Relaxed structures: TiS2

Biaxial strain was applied to TiS2 in the (0001) plane. Positive strain is tensile. The atoms and the rest of the lattice relaxed, so that the only stress is the imposed one.

TiS2 (P-3m1), relaxed in rev-vdW-DF2 (VASP):
{"group": "P-3m1", "cell": {"a": 3.383, "c": 5.624}, "sites": [["S", "2d", "1/3", "2/3", 0.2539], ["Ti", "1a", 0, 0, 0]]}

TiS2 (P-3m1), -1% biaxial strain in the (0001) plane, relaxed in r2SCAN+rVV10 (VASP):
{"group": "P-3m1", "cell": {"a": 3.378, "c": 5.753}, "sites": [["S", "2d", "1/3", "2/3", 0.2467], ["Ti", "1a", 0, 0, 0]]}

TiS2 (P-3m1), -1% biaxial strain in the (0001) plane, relaxed in rev-vdW-DF2 (VASP):
{"group": "P-3m1", "cell": {"a": 3.349, "c": 5.69}, "sites": [["S", "2d", "1/3", "2/3", 0.2536], ["Ti", "1a", 0, 0, 0]]}

TiS2 (P-3m1), -1% biaxial strain in the (0001) plane, relaxed in LDA (SIESTA):
{"group": "P-3m1", "cell": {"a": 3.293, "c": 5.464}, "sites": [["S", "2d", "1/3", "2/3", 0.2639], ["Ti", "1a", 0, 0, 0]]}

TiS2 (P-3m1), +1% biaxial strain in the (0001) plane, relaxed in r2SCAN+rVV10 (VASP):
{"group": "P-3m1", "cell": {"a": 3.446, "c": 5.698}, "sites": [["S", "2d", "1/3", "2/3", 0.2444], ["Ti", "1a", 0, 0, 0]]}

TiS2 (P-3m1), +1% biaxial strain in the (0001) plane, relaxed in rev-vdW-DF2 (VASP):
{"group": "P-3m1", "cell": {"a": 3.417, "c": 5.589}, "sites": [["S", "2d", "1/3", "2/3", 0.2529], ["Ti", "1a", 0, 0, 0]]}

TiS2 (P-3m1), +1% biaxial strain in the (0001) plane, relaxed in LDA (SIESTA):
{"group": "P-3m1", "cell": {"a": 3.36, "c": 5.411}, "sites": [["S", "2d", "1/3", "2/3", 0.2614], ["Ti", "1a", 0, 0, 0]]}

TiS2 (P-3m1), +2% biaxial strain in the (0001) plane, relaxed in r2SCAN+rVV10 (VASP):
{"group": "P-3m1", "cell": {"a": 3.48, "c": 5.67}, "sites": [["S", "2d", "1/3", "2/3", 0.2432], ["Ti", "1a", 0, 0, 0]]}

TiS2 (P-3m1), +2% biaxial strain in the (0001) plane, relaxed in rev-vdW-DF2 (VASP):
{"group": "P-3m1", "cell": {"a": 3.45, "c": 5.567}, "sites": [["S", "2d", "1/3", "2/3", 0.2513], ["Ti", "1a", 0, 0, 0]]}

TiS2 (P-3m1), +2% biaxial strain in the (0001) plane, relaxed in LDA (ABINIT):
{"group": "P-3m1", "cell": {"a": 3.381, "c": 5.397}, "sites": [["S", "2d", "1/3", "2/3", 0.2583], ["Ti", "1a", 0, 0, 0]]}

TiS2 (P-3m1), +2% biaxial strain in the (0001) plane, other dimensions held, relaxed in r2SCAN+rVV10 (VASP):
{"group": "P-3m1", "cell": {"a": 3.48, "c": 5.721}, "sites": [["S", "2d", "1/3", "2/3", 0.2413], ["Ti", "1a", 0, 0, 0]]}

TiS2 (P-3m1), +2% biaxial strain in the (0001) plane, other dimensions held, relaxed in rev-vdW-DF2 (VASP):
{"group": "P-3m1", "cell": {"a": 3.45, "c": 5.634}, "sites": [["S", "2d", "1/3", "2/3", 0.2486], ["Ti", "1a", 0, 0, 0]]}

TiS2 (P-3m1), +2% biaxial strain in the (0001) plane, other dimensions held, relaxed in LDA (SIESTA):
{"group": "P-3m1", "cell": {"a": 3.393, "c": 5.431}, "sites": [["S", "2d", "1/3", "2/3", 0.2582], ["Ti", "1a", 0, 0, 0]]}
